Relaxed structures: NdOCl

A uniaxial stress strained NdOCl along [100]. Positive strain is tensile. The atoms and the rest of the lattice relaxed, so that the only stress is the imposed one.

NdOCl (P4/nmm), spin-polarized, relaxed in PBEsol (VASP):
{"group": "P4/nmm", "origin": 2, "cell": {"a": 3.957, "c": 6.701}, "sites": [["Cl", "2c", 0.25, 0.25, 0.3685], ["Nd", "2c", 0.25, 0.25, 0.8255], ["O", "2a", 0.25, 0.75, 0]]}

NdOCl (P4/nmm), +0.5% uniaxial strain along [100], spin-polarized, relaxed in PBEsol (VASP):
{"group": "Pmmn", "origin": 2, "cell": {"a": 3.954, "b": 3.977, "c": 6.684}, "sites": [["Cl", "2b", 0.25, 0.75, 0.6314], ["Nd", "2b", 0.25, 0.75, 0.1743], ["O", "2a", 0.25, 0.25, 0.0002]]}

NdOCl (P4/nmm), +1% uniaxial strain along [100], spin-polarized, relaxed in PBEsol (VASP):
{"group": "Pmmn", "origin": 2, "cell": {"a": 3.952, "b": 3.996, "c": 6.668}, "sites": [["Cl", "2b", 0.25, 0.75, 0.6313], ["Nd", "2b", 0.25, 0.75, 0.1741], ["O", "2a", 0.25, 0.25, 0.0004]]}

NdOCl (P4/nmm), +1.5% uniaxial strain along [100], spin-polarized, relaxed in PBEsol (VASP):
{"group": "Pmmn", "origin": 2, "cell": {"a": 3.951, "b": 4.016, "c": 6.651}, "sites": [["Cl", "2b", 0.25, 0.75, 0.6312], ["Nd", "2b", 0.25, 0.75, 0.1739], ["O", "2a", 0.25, 0.25, 0.0006]]}

NdOCl (P4/nmm), +1.5% uniaxial strain along [100], other dimensions held, spin-polarized, relaxed in PBEsol (VASP):
{"group": "Pmmn", "origin": 2, "cell": {"a": 3.957, "b": 4.016, "c": 6.701}, "sites": [["Cl", "2b", 0.25, 0.75, 0.6318], ["Nd", "2b", 0.25, 0.75, 0.173], ["O", "2a", 0.25, 0.25, 0.0005]]}
